Relaxed structures: PdCuGa2

In PdCuGa2, every Cu atom was replaced by Ag or Au. Each began in the structure of PdCuGa2, and the atoms and the lattice relaxed within its symmetry.

PdCuGa2 (P4/mmm), unstable to distortion according to a learned potential, relaxed in r2SCAN (our DFT code) (doubtful: the k-mesh, or the interpolation on it, may be too coarse):
{"group": "P4/mmm", "cell": {"a": 3.144, "c": 5.65}, "sites": [["Cu", "1b", 0, 0, 0.5], ["Ga", "2h", 0.5, 0.5, 0.2581], ["Pd", "1a", 0, 0, 0]]}

PdCuGa2 (P4/mmm), unstable to distortion according to a learned potential, relaxed in PBEsol (VASP) (doubtful: the k-mesh, or the interpolation on it, may be too coarse):
{"group": "P4/mmm", "cell": {"a": 3.137, "c": 5.627}, "sites": [["Cu", "1b", 0, 0, 0.5], ["Ga", "2h", 0.5, 0.5, 0.2577], ["Pd", "1a", 0, 0, 0]]}

PdCuGa2 (P4/mmm), unstable to distortion according to a learned potential, relaxed in WC (Quantum ESPRESSO) (doubtful: the k-mesh, or the interpolation on it, may be too coarse):
{"group": "P4/mmm", "cell": {"a": 3.143, "c": 5.631}, "sites": [["Cu", "1b", 0, 0, 0.5], ["Ga", "2h", 0.5, 0.5, 0.2581], ["Pd", "1a", 0, 0, 0]]}

PdCuGa2 (P4/mmm), unstable to distortion according to a learned potential, relaxed in r2SCAN+SOC (our DFT code) (doubtful: the k-mesh, or the interpolation on it, may be too coarse):
{"group": "P4/mmm", "cell": {"a": 3.144, "c": 5.649}, "sites": [["Cu", "1b", 0, 0, 0.5], ["Ga", "2h", 0.5, 0.5, 0.258], ["Pd", "1a", 0, 0, 0]]}

PdCuGa2 (P4/mmm), unstable to distortion according to a learned potential, relaxed in mBEEF (VASP) (doubtful: the k-mesh, or the interpolation on it, may be too coarse):
{"group": "P4/mmm", "cell": {"a": 3.136, "c": 5.626}, "sites": [["Cu", "1b", 0, 0, 0.5], ["Ga", "2h", 0.5, 0.5, 0.2563], ["Pd", "1a", 0, 0, 0]]}

PdCuGa2 (P4/mmm), unstable to distortion according to a learned potential, relaxed in HSE03 (our DFT code) (doubtful: the k-mesh, or the interpolation on it, may be too coarse):
{"group": "P4/mmm", "cell": {"a": 3.132, "c": 5.801}, "sites": [["Cu", "1b", 0, 0, 0.5], ["Ga", "2h", 0.5, 0.5, 0.2555], ["Pd", "1a", 0, 0, 0]]}

PdCuGa2 (P4/mmm), unstable to distortion according to a learned potential, relaxed in HSE06 (our DFT code) (doubtful: the k-mesh, or the interpolation on it, may be too coarse):
{"group": "P4/mmm", "cell": {"a": 3.128, "c": 5.791}, "sites": [["Cu", "1b", 0, 0, 0.5], ["Ga", "2h", 0.5, 0.5, 0.2555], ["Pd", "1a", 0, 0, 0]]}

PdAgGa2 (P4/mmm), unstable to distortion according to a learned potential, relaxed in PBEsol (VASP) (doubtful: the k-mesh, or the interpolation on it, may be too coarse):
{"group": "P4/mmm", "cell": {"a": 3.133, "c": 6.276}, "sites": [["Ag", "1b", 0, 0, 0.5], ["Ga", "2h", 0.5, 0.5, 0.2318], ["Pd", "1a", 0, 0, 0]]}

PdAgGa2 (P4/mmm), unstable to distortion according to a learned potential, relaxed in WC (Quantum ESPRESSO) (doubtful: the k-mesh, or the interpolation on it, may be too coarse):
{"group": "P4/mmm", "cell": {"a": 3.137, "c": 6.279}, "sites": [["Ag", "1b", 0, 0, 0.5], ["Ga", "2h", 0.5, 0.5, 0.232], ["Pd", "1a", 0, 0, 0]]}

PdAgGa2 (P4/mmm), unstable to distortion according to a learned potential, relaxed in r2SCAN+SOC (our DFT code) (doubtful: the k-mesh, or the interpolation on it, may be too coarse):
{"group": "P4/mmm", "cell": {"a": 3.132, "c": 6.394}, "sites": [["Ag", "1b", 0, 0, 0.5], ["Ga", "2h", 0.5, 0.5, 0.2294], ["Pd", "1a", 0, 0, 0]]}

PdAgGa2 (P4/mmm), unstable to distortion according to a learned potential, relaxed in mBEEF (VASP) (doubtful: the k-mesh, or the interpolation on it, may be too coarse):
{"group": "P4/mmm", "cell": {"a": 3.135, "c": 6.284}, "sites": [["Ag", "1b", 0, 0, 0.5], ["Ga", "2h", 0.5, 0.5, 0.2283], ["Pd", "1a", 0, 0, 0]]}

PdAgGa2 (P4/mmm), unstable to distortion according to a learned potential, relaxed in HSE03 (our DFT code) (doubtful: the k-mesh, or the interpolation on it, may be too coarse):
{"group": "P4/mmm", "cell": {"a": 3.197, "c": 6.226}, "sites": [["Ag", "1b", 0, 0, 0.5], ["Ga", "2h", 0.5, 0.5, 0.2286], ["Pd", "1a", 0, 0, 0]]}

PdAgGa2 (P4/mmm), unstable to distortion according to a learned potential, relaxed in HSE06 (our DFT code) (doubtful: the k-mesh, or the interpolation on it, may be too coarse):
{"group": "P4/mmm", "cell": {"a": 3.193, "c": 6.212}, "sites": [["Ag", "1b", 0, 0, 0.5], ["Ga", "2h", 0.5, 0.5, 0.2287], ["Pd", "1a", 0, 0, 0]]}

PdAuGa2 (P4/mmm), unstable to distortion according to a learned potential, relaxed in PBEsol (VASP) (doubtful: the k-mesh, or the interpolation on it, may be too coarse):
{"group": "P4/mmm", "cell": {"a": 3.143, "c": 6.254}, "sites": [["Au", "1b", 0, 0, 0.5], ["Ga", "2h", 0.5, 0.5, 0.2346], ["Pd", "1a", 0, 0, 0]]}

PdAuGa2 (P4/mmm), unstable to distortion according to a learned potential, relaxed in WC (Quantum ESPRESSO) (doubtful: the k-mesh, or the interpolation on it, may be too coarse):
{"group": "P4/mmm", "cell": {"a": 3.149, "c": 6.271}, "sites": [["Au", "1b", 0, 0, 0.5], ["Ga", "2h", 0.5, 0.5, 0.2346], ["Pd", "1a", 0, 0, 0]]}

PdAuGa2 (P4/mmm), unstable to distortion according to a learned potential, relaxed in r2SCAN+SOC (our DFT code) (doubtful: the k-mesh, or the interpolation on it, may be too coarse):
{"group": "P4/mmm", "cell": {"a": 3.153, "c": 6.282}, "sites": [["Au", "1b", 0, 0, 0.5], ["Ga", "2h", 0.5, 0.5, 0.2349], ["Pd", "1a", 0, 0, 0]]}

PdAuGa2 (P4/mmm), unstable to distortion according to a learned potential, relaxed in mBEEF (VASP) (doubtful: the k-mesh, or the interpolation on it, may be too coarse):
{"group": "P4/mmm", "cell": {"a": 3.13, "c": 6.245}, "sites": [["Au", "1b", 0, 0, 0.5], ["Ga", "2h", 0.5, 0.5, 0.2381], ["Pd", "1a", 0, 0, 0]]}

PdAuGa2 (P4/mmm), unstable to distortion according to a learned potential, relaxed in HSE03 (our DFT code) (doubtful: the k-mesh, or the interpolation on it, may be too coarse):
{"group": "P4/mmm", "cell": {"a": 3.17, "c": 6.289}, "sites": [["Au", "1b", 0, 0, 0.5], ["Ga", "2h", 0.5, 0.5, 0.2344], ["Pd", "1a", 0, 0, 0]]}

PdAuGa2 (P4/mmm), unstable to distortion according to a learned potential, relaxed in HSE06 (our DFT code) (doubtful: the k-mesh, or the interpolation on it, may be too coarse):
{"group": "P4/mmm", "cell": {"a": 3.168, "c": 6.269}, "sites": [["Au", "1b", 0, 0, 0.5], ["Ga", "2h", 0.5, 0.5, 0.2343], ["Pd", "1a", 0, 0, 0]]}

PdAgGa2 (P4/mmm), held on the lattice of PdCuGa2, relaxed in r2SCAN (our DFT code) (doubtful: the k-mesh, or the interpolation on it, may be too coarse):
{"group": "P4/mmm", "cell": {"a": 3.144, "c": 5.65}, "sites": [["Ag", "1b", 0, 0, 0.5], ["Ga", "2h", 0.5, 0.5, 0.2375], ["Pd", "1a", 0, 0, 0]]}

PdAgGa2 (P4/mmm), held on the lattice of PdCuGa2, relaxed in PBEsol (VASP) (doubtful: the k-mesh, or the interpolation on it, may be too coarse):
{"group": "P4/mmm", "cell": {"a": 3.137, "c": 5.627}, "sites": [["Ag", "1b", 0, 0, 0.5], ["Ga", "2h", 0.5, 0.5, 0.2384], ["Pd", "1a", 0, 0, 0]]}

PdAgGa2 (P4/mmm), held on the lattice of PdCuGa2, relaxed in WC (Quantum ESPRESSO) (doubtful: the k-mesh, or the interpolation on it, may be too coarse):
{"group": "P4/mmm", "cell": {"a": 3.143, "c": 5.631}, "sites": [["Ag", "1b", 0, 0, 0.5], ["Ga", "2h", 0.5, 0.5, 0.2384], ["Pd", "1a", 0, 0, 0]]}

PdAgGa2 (P4/mmm), held on the lattice of PdCuGa2, relaxed in r2SCAN+SOC (our DFT code) (doubtful: the k-mesh, or the interpolation on it, may be too coarse):
{"group": "P4/mmm", "cell": {"a": 3.144, "c": 5.649}, "sites": [["Ag", "1b", 0, 0, 0.5], ["Ga", "2h", 0.5, 0.5, 0.2375], ["Pd", "1a", 0, 0, 0]]}

PdAgGa2 (P4/mmm), held on the lattice of PdCuGa2, relaxed in mBEEF (VASP) (doubtful: the k-mesh, or the interpolation on it, may be too coarse):
{"group": "P4/mmm", "cell": {"a": 3.136, "c": 5.626}, "sites": [["Ag", "1b", 0, 0, 0.5], ["Ga", "2h", 0.5, 0.5, 0.2409], ["Pd", "1a", 0, 0, 0]]}

PdAgGa2 (P4/mmm), held on the lattice of PdCuGa2, relaxed in HSE03 (our DFT code) (doubtful: the k-mesh, or the interpolation on it, may be too coarse):
{"group": "P4/mmm", "cell": {"a": 3.131, "c": 5.805}, "sites": [["Ag", "1b", 0, 0, 0.5], ["Ga", "2h", 0.5, 0.5, 0.235], ["Pd", "1a", 0, 0, 0]]}

PdAgGa2 (P4/mmm), held on the lattice of PdCuGa2, relaxed in HSE06 (our DFT code) (doubtful: the k-mesh, or the interpolation on it, may be too coarse):
{"group": "P4/mmm", "cell": {"a": 3.128, "c": 5.791}, "sites": [["Ag", "1b", 0, 0, 0.5], ["Ga", "2h", 0.5, 0.5, 0.2351], ["Pd", "1a", 0, 0, 0]]}
